Relaxed structures: ScHfCN

The amount of O in ScHfCN was varied, by putting it in place of one N atom in cells of 28 and 16 atoms. In each cell the atoms and the lattice relaxed.

ScHfCN (R3m), relaxed in PBE (VASP):
{"group": "R3m", "cell": {"a": 3.25, "c": 15.949}, "sites": [["C", "3a", 0, 0, 0.7473], ["Hf", "3a", 0, 0, 0.0008], ["N", "3a", 0, 0, 0.2519], ["Sc", "3a", 0, 0, 0.5]]}

O substituting for N in ScHfCN (R3m), 14.3% O, relaxed in PBE (VASP):
{"group": "R3", "cell": {"a": 8.601, "c": 15.941}, "sites": [["C", "3a", 0, 0, 0.6046], ["C", "9b", 0.0467, 0.8096, 0.2708], ["C", "9b", 0.1425, 0.4295, 0.6047], ["Hf", "3a", 0, 0, 0.8582], ["Hf", "9b", 0.0453, 0.8087, 0.5243], ["Hf", "9b", 0.1385, 0.4228, 0.8598], ["N", "9b", 0.0496, 0.8097, 0.7755], ["N", "9b", 0.1425, 0.4267, 0.1095], ["O", "3a", 0, 0, 0.1074], ["Sc", "3a", 0, 0, 0.3563], ["Sc", "9b", 0.0481, 0.8066, 0.0225], ["Sc", "9b", 0.1428, 0.4297, 0.3573]]}

O substituting for N in ScHfCN (R3m), 25% O, relaxed in PBE (VASP):
{"group": "R3m", "cell": {"a": 6.5, "c": 15.93}, "sites": [["C", "3a", 0, 0, 0.7526], ["C", "9b", 0.0005, 0.5002, 0.7526], ["Hf", "3a", 0, 0, 0.4995], ["Hf", "9b", 0.0046, 0.5023, 0.4978], ["N", "9b", 0.167, 0.3339, 0.5812], ["O", "3a", 0, 0, 0.2491], ["Sc", "3a", 0, 0, 0.0001], ["Sc", "9b", 0.1683, 0.3366, 0.3347]]}
